Relaxed structures: FeGe

A uniaxial stress strained FeGe along [0001]. Positive strain is tensile. The atoms and the rest of the lattice relaxed, so that the only stress is the imposed one.

FeGe (P6/mmm), spin-polarized, relaxed in r2SCAN (VASP):
{"group": "P6/mmm", "cell": {"a": 4.987, "c": 4.111}, "sites": [["Fe", "3f", 0, 0.5, 0], ["Ge", "1a", 0, 0, 0], ["Ge", "2d", "1/3", "2/3", 0.5]]}

FeGe (P6/mmm), -3% uniaxial strain along [0001], spin-polarized, relaxed in r2SCAN (VASP):
{"group": "P6/mmm", "cell": {"a": 5.009, "c": 3.988}, "sites": [["Fe", "3f", 0, 0.5, 0], ["Ge", "1a", 0, 0, 0], ["Ge", "2d", "1/3", "2/3", 0.5]]}

FeGe (P6/mmm), -3% uniaxial strain along [0001], spin-polarized, relaxed in PBEsol (VASP):
{"group": "P6/mmm", "cell": {"a": 4.933, "c": 3.858}, "sites": [["Fe", "3f", 0, 0.5, 0], ["Ge", "1a", 0, 0, 0], ["Ge", "2d", "1/3", "2/3", 0.5]]}

FeGe (P6/mmm), -1.5% uniaxial strain along [0001], spin-polarized, relaxed in r2SCAN (VASP):
{"group": "P6/mmm", "cell": {"a": 4.998, "c": 4.05}, "sites": [["Fe", "3f", 0, 0.5, 0], ["Ge", "1a", 0, 0, 0], ["Ge", "2d", "1/3", "2/3", 0.5]]}

FeGe (P6/mmm), -1.5% uniaxial strain along [0001], spin-polarized, relaxed in PBEsol (VASP):
{"group": "P6/mmm", "cell": {"a": 4.916, "c": 3.918}, "sites": [["Fe", "3f", 0, 0.5, 0], ["Ge", "1a", 0, 0, 0], ["Ge", "2d", "1/3", "2/3", 0.5]]}

FeGe (P6/mmm), +1.5% uniaxial strain along [0001], spin-polarized, relaxed in r2SCAN (VASP):
{"group": "P6/mmm", "cell": {"a": 4.977, "c": 4.173}, "sites": [["Fe", "3f", 0, 0.5, 0], ["Ge", "1a", 0, 0, 0], ["Ge", "2d", "1/3", "2/3", 0.5]]}

FeGe (P6/mmm), +1.5% uniaxial strain along [0001], spin-polarized, relaxed in PBEsol (VASP):
{"group": "P6/mmm", "cell": {"a": 4.887, "c": 4.037}, "sites": [["Fe", "3f", 0, 0.5, 0], ["Ge", "1a", 0, 0, 0], ["Ge", "2d", "1/3", "2/3", 0.5]]}

FeGe (P6/mmm), +3% uniaxial strain along [0001], spin-polarized, relaxed in r2SCAN (VASP):
{"group": "P6/mmm", "cell": {"a": 4.969, "c": 4.235}, "sites": [["Fe", "3f", 0, 0.5, 0], ["Ge", "1a", 0, 0, 0], ["Ge", "2d", "1/3", "2/3", 0.5]]}

FeGe (P6/mmm), +3% uniaxial strain along [0001], spin-polarized, relaxed in PBEsol (VASP):
{"group": "P6/mmm", "cell": {"a": 4.875, "c": 4.097}, "sites": [["Fe", "3f", 0, 0.5, 0], ["Ge", "1a", 0, 0, 0], ["Ge", "2d", "1/3", "2/3", 0.5]]}

FeGe (P6/mmm), +3% uniaxial strain along [0001], other dimensions held, spin-polarized, relaxed in r2SCAN (VASP):
{"group": "P6/mmm", "cell": {"a": 4.987, "c": 4.235}, "sites": [["Fe", "3f", 0, 0.5, 0], ["Ge", "1a", 0, 0, 0], ["Ge", "2d", "1/3", "2/3", 0.5]]}

FeGe (P6/mmm), +3% uniaxial strain along [0001], other dimensions held, spin-polarized, relaxed in PBEsol (VASP):
{"group": "P6/mmm", "cell": {"a": 4.9, "c": 4.097}, "sites": [["Fe", "3f", 0, 0.5, 0], ["Ge", "1a", 0, 0, 0], ["Ge", "2d", "1/3", "2/3", 0.5]]}
